Tetragonal YZn3Al4 from first principles

YZn3Al4 was built from CaZn3Al4 (P4/mmm) by replacing Ca by Y.

Method
Structure relaxed by r2SCAN in a DFT program. Relaxed separately: the hybrid HSE06 and PBEsol.

Computing times, on virtual CPUs of a shared AMD EPYC server
Method | k-points | One run
r2SCAN | 9×9×5 | 39 s on 1 CPU
PBEsol | 9×9×5 | 21 s on 1 CPU
r2SCAN+SOC | 9×9×5 | 74 s on 1 CPU
HSE06 | 7×7×4 | 49 s on 2 CPUs
HSEsol | 7×7×4 | 49 s on 2 CPUs
One run is the wall time to compute the 8-atom cell from scratch, at fixed geometry with those k-points, plus any analysis of its bands, orbitals and charges, which differs between methods.

The resistivity is only the part that phonons cause in a perfect, ordered crystal, by the Boltzmann equation with harmonic phonons and no thermal expansion. In tests, half of 74 compounds measured 1.1 to 2 times r2SCAN's value, or 1.2 to 2.1 times PBEsol's, in part from their defects. A quarter measured more, carbides often several times as much, and a few about a third less than was computed. The mean over directions is the inverse of the mean conductivity, and is near a polycrystal's value. HSE06 tends to make a metal's bands too wide and its moments too large, so a GGA is often nearer to measurement. The density of states is a broadened average over interpolated bands, and can be 20% or more from the value at the Fermi level itself.

Structure
data_YZn3Al4
_symmetry_space_group_name_H-M 'P4/mmm'
_symmetry_Int_Tables_number 123
_cell_length_a 4.22
_cell_length_b 4.22
_cell_length_c 8.035
_cell_angle_alpha 90
_cell_angle_beta 90
_cell_angle_gamma 90
loop_
_atom_site_label
_atom_site_fract_x
_atom_site_fract_y
_atom_site_fract_z
Al1 0 0.5 0.3204
Y1 0 0 0
Zn1 0 0 0.5
Zn2 0.5 0.5 0.146

Properties
Property | r2SCAN | HSE06 | PBEsol
Formation energy (eV/atom) | −0.268 | −0.233 | −0.231
Volume per atom (Å³) | 17.89 | 18.26 | 17.67
Resistivity from phonons at 300 K (mean over directions), in μΩ cm | 11.9 | n/a | 11.7
Bulk modulus (GPa) | n/a | n/a | 84
Density of states at E_F (states/eV per atom) | 0.20 | 0.15 | 0.21
Shear modulus (GPa) | n/a | n/a | 44

It has no band gap in r2SCAN. It has none in HSE06 or HSEsol either.

Stability
At 0 K, r2SCAN finds no imaginary vibration in a supercell of 144 atoms.